Monoclinic Ti2SO2 from first principles

Ti2SO2 was derived from Ti2O3 (Immm) by replacing 33.3% of the O by S in an ordered pattern.

PBEsol: plane-wave DFT, gave the structure
SevenNet-l3i5: machine-learned potential, relaxed for itself
r2SCAN: meta-GGA DFT, relaxed for itself

Computing times, on virtual CPUs of a shared AMD EPYC server
Method | k-points | One run
PBEsol | 7×6×7 | 51 s on 1 CPU
r2SCAN | 7×6×7 | 56 s on 1 CPU
HSE06 | 7×6×7 | 64 s on 6 CPUs
SevenNet-l3i5 | n/a | under 1 s on 1 CPU
PBEsol+DMFT (w2dynamics) | 6×8×8 | not given
One run is the wall time to compute the 10-atom cell from scratch, at fixed geometry with those k-points, plus any analysis of its bands, orbitals and charges, which differs between methods. DMFT's k-points and times are for primitive cells, which can have fewer atoms, and one run covers its bands and all the iterations of its loop.

A machine-learned potential finds that this structure, once disturbed, distorts and gains at least 6 meV per atom. The formation energy's elemental references include the S8 molecule. The density of states is a broadened average over interpolated bands, and can be 20% or more from the value at the Fermi level itself.

data_Ti2SO2
_symmetry_space_group_name_H-M 'C2'
_symmetry_Int_Tables_number 5
_cell_length_a 5.245
_cell_length_b 9.464
_cell_length_c 5.238
_cell_angle_alpha 90
_cell_angle_beta 105.88
_cell_angle_gamma 90
loop_
_atom_site_label
_atom_site_fract_x
_atom_site_fract_y
_atom_site_fract_z
S1 0 0.7489 0.5
O1 0 0.2529 0
O2 0 0.0667 0.5
O3 0 0.5631 0
O4 0 0.4504 0.5
S2 0 0.8914 0
Ti1 0.2005 0.417 0.2445
Ti2 0.2012 0.0963 0.2326

Property | Method and value
Formation energy (eV/atom) | PBEsol gives −2.322, SevenNet-l3i5 gives −2.261, r2SCAN gives −2.445
Volume per atom (Å³) | PBEsol gives 12.50, SevenNet-l3i5 gives 13.07, r2SCAN gives 12.86
Bulk modulus (GPa) | PBEsol gives 128
Density of states within 0.4 eV of E_F (states/eV per atom) | PBEsol gives 0.44, r2SCAN gives 0.46
Shear modulus (GPa) | PBEsol gives 67
Debye temperature from elasticity (K) | PBEsol gives 569

It has no band gap in PBEsol, and the states at the Fermi level are mainly Ti d. Dynamical mean-field theory (PBEsol+DMFT in w2dynamics; U = 4.6 eV and J = 0.57 eV on Ti d; a static U of 8 eV on O p and 3 eV on S p) describes the paramagnet at 600 K. Such results depend on U and J, and some true Mott insulators stay metals. The paramagnet is a Fermi liquid. It has a mass enhancement of 1.3 and no large unscreened d moment.

At 0 K, PBEsol finds no imaginary vibration at the zone centre, though r2SCAN finds it unstable, with imaginary vibration at the zone centre (down to 90i cm⁻¹).